Relaxed structures: NiSi2

Superlattices of NiSi2 and CoSi2 were built with (001) interfaces. Each has n planes of Ni and then n of Co, and n was varied. Each stands free: its atoms and lattice relaxed, so the two kinds of layer share one in-plane lattice. The two pure crystals are given unstrained, in the same structure.

CoNiSi4 (P4/mmm), 1 + 1 superlattice, relaxed in PBE:
{"group": "P4/mmm", "cell": {"a": 3.813, "c": 5.368}, "sites": [["Co", "1a", 0, 0, 0], ["Ni", "1d", 0.5, 0.5, 0.5], ["Si", "4i", 0, 0.5, 0.2458]]}

CoNiSi4 (P4/nmm), 2 + 2 superlattice, relaxed in PBE:
{"group": "P4/nmm", "origin": 2, "cell": {"a": 3.799, "c": 10.83}, "sites": [["Co", "2c", 0.25, 0.25, 0.3733], ["Ni", "2c", 0.25, 0.25, 0.8762], ["Si", "2a", 0.25, 0.75, 0], ["Si", "2b", 0.25, 0.75, 0.5], ["Si", "4f", 0.25, 0.75, 0.2542]]}
